Relaxed structures: Ti2TaPd3Si3

Shear strain was applied to Ti2TaPd3Si3 between [010] and [100]. The strain is the decrease of the right angle between them, in hundredths of a radian. Indices refer to the conventional cell of the ordered crystal (Amm2). On the hexagonal axes of the simpler crystal in which Ti and Ta aren't told apart, [010] is of the type <10-10> and [100] is of the type <0001>. Only the atoms relaxed in the strained cells.

Ti2TaPd3Si3 (Amm2), relaxed in PBE (SIESTA):
{"group": "Amm2", "cell": {"a": 3.755, "b": 11.173, "c": 6.495}, "sites": [["Pd", "2b", 0.5, 0, 0.7485], ["Pd", "4e", 0.5, 0.1315, 0.1261], ["Si", "2a", 0, 0, 0.0044], ["Si", "4e", 0.5, 0.165, 0.4989], ["Ta", "2a", 0, 0, 0.4147], ["Ti", "4d", 0, 0.207, 0.7912]]}

Ti2TaPd3Si3 (Amm2), +1.5% shear strain between [010] and [100], relaxed in r2SCAN (VASP):
{"group": "C2", "cell": {"a": 11.074, "b": 6.44, "c": 3.749, "beta": 90.86}, "sites": [["Pd", "2b", 0, 0.2516, 0.5], ["Pd", "4c", 0.1316, 0.8739, 0.5008], ["Si", "2a", 0, 0.9958, 0], ["Si", "4c", 0.1651, 0.5011, 0.5007], ["Ta", "2a", 0, 0.5856, 0], ["Ti", "4c", 0.2068, 0.2085, 0.9993]]}

Ti2TaPd3Si3 (Amm2), +1.5% shear strain between [010] and [100], relaxed in PBEsol (VASP):
{"group": "C2", "cell": {"a": 11.022, "b": 6.405, "c": 3.723, "beta": 90.86}, "sites": [["Pd", "2b", 0, 0.2519, 0.5], ["Pd", "4c", 0.1304, 0.8735, 0.5011], ["Si", "2a", 0, 0.9971, 0], ["Si", "4c", 0.166, 0.5007, 0.5008], ["Ta", "2a", 0, 0.5849, 0], ["Ti", "4c", 0.207, 0.2088, 0.9992]]}

Ti2TaPd3Si3 (Amm2), +1.5% shear strain between [010] and [100], relaxed in PBE (SIESTA):
{"group": "C2", "cell": {"a": 11.173, "b": 6.496, "c": 3.754, "beta": 90.86}, "sites": [["Pd", "2b", 0, 0.2514, 0.5], ["Pd", "4c", 0.1316, 0.874, 0.5016], ["Si", "2a", 0, 0.9955, 0], ["Si", "4c", 0.165, 0.5011, 0.5006], ["Ta", "2a", 0, 0.5853, 0], ["Ti", "4c", 0.207, 0.2088, 0.9991]]}

Ti2TaPd3Si3 (Amm2), +3% shear strain between [010] and [100], relaxed in r2SCAN (VASP):
{"group": "C2", "cell": {"a": 11.075, "b": 6.44, "c": 3.75, "beta": 91.72}, "sites": [["Pd", "2b", 0, 0.2516, 0.5], ["Pd", "4c", 0.1316, 0.8738, 0.5017], ["Si", "2a", 0, 0.9958, 0], ["Si", "4c", 0.1652, 0.5011, 0.5015], ["Ta", "2a", 0, 0.5854, 0], ["Ti", "4c", 0.2067, 0.2086, 0.9985]]}

Ti2TaPd3Si3 (Amm2), +3% shear strain between [010] and [100], relaxed in PBEsol (VASP):
{"group": "C2", "cell": {"a": 11.023, "b": 6.405, "c": 3.724, "beta": 91.72}, "sites": [["Pd", "2b", 0, 0.2519, 0.5], ["Pd", "4c", 0.1304, 0.8735, 0.5022], ["Si", "2a", 0, 0.9972, 0], ["Si", "4c", 0.1661, 0.5007, 0.5016], ["Ta", "2a", 0, 0.5848, 0], ["Ti", "4c", 0.207, 0.2089, 0.9983]]}

Ti2TaPd3Si3 (Amm2), +3% shear strain between [010] and [100], relaxed in PBE (SIESTA):
{"group": "C2", "cell": {"a": 11.174, "b": 6.496, "c": 3.755, "beta": 91.72}, "sites": [["Pd", "2b", 0, 0.2515, 0.5], ["Pd", "4c", 0.1315, 0.874, 0.5031], ["Si", "2a", 0, 0.9955, 0], ["Si", "4c", 0.165, 0.5011, 0.5015], ["Ta", "2a", 0, 0.5852, 0], ["Ti", "4c", 0.2069, 0.2088, 0.9983]]}

Ti2TaPd3Si3 (Amm2), +4.5% shear strain between [010] and [100], relaxed in r2SCAN (VASP):
{"group": "C2", "cell": {"a": 11.076, "b": 6.44, "c": 3.75, "beta": 92.58}, "sites": [["Pd", "2b", 0, 0.2516, 0.5], ["Pd", "4c", 0.1316, 0.8738, 0.5027], ["Si", "2a", 0, 0.9957, 0], ["Si", "4c", 0.1653, 0.5011, 0.5023], ["Ta", "2a", 0, 0.5853, 0], ["Ti", "4c", 0.2065, 0.2087, 0.9977]]}

Ti2TaPd3Si3 (Amm2), +4.5% shear strain between [010] and [100], relaxed in PBEsol (VASP):
{"group": "C2", "cell": {"a": 11.024, "b": 6.405, "c": 3.724, "beta": 92.58}, "sites": [["Pd", "2b", 0, 0.252, 0.5], ["Pd", "4c", 0.1304, 0.8734, 0.5034], ["Si", "2a", 0, 0.9973, 0], ["Si", "4c", 0.1662, 0.5006, 0.5025], ["Ta", "2a", 0, 0.5848, 0], ["Ti", "4c", 0.2069, 0.2089, 0.9975]]}

Ti2TaPd3Si3 (Amm2), +4.5% shear strain between [010] and [100], relaxed in PBE (SIESTA):
{"group": "C2", "cell": {"a": 11.175, "b": 6.496, "c": 3.755, "beta": 92.58}, "sites": [["Pd", "2b", 0, 0.2515, 0.5], ["Pd", "4c", 0.1315, 0.874, 0.5045], ["Si", "2a", 0, 0.9955, 0], ["Si", "4c", 0.1652, 0.5011, 0.5024], ["Ta", "2a", 0, 0.5851, 0], ["Ti", "4c", 0.2069, 0.2089, 0.9973]]}
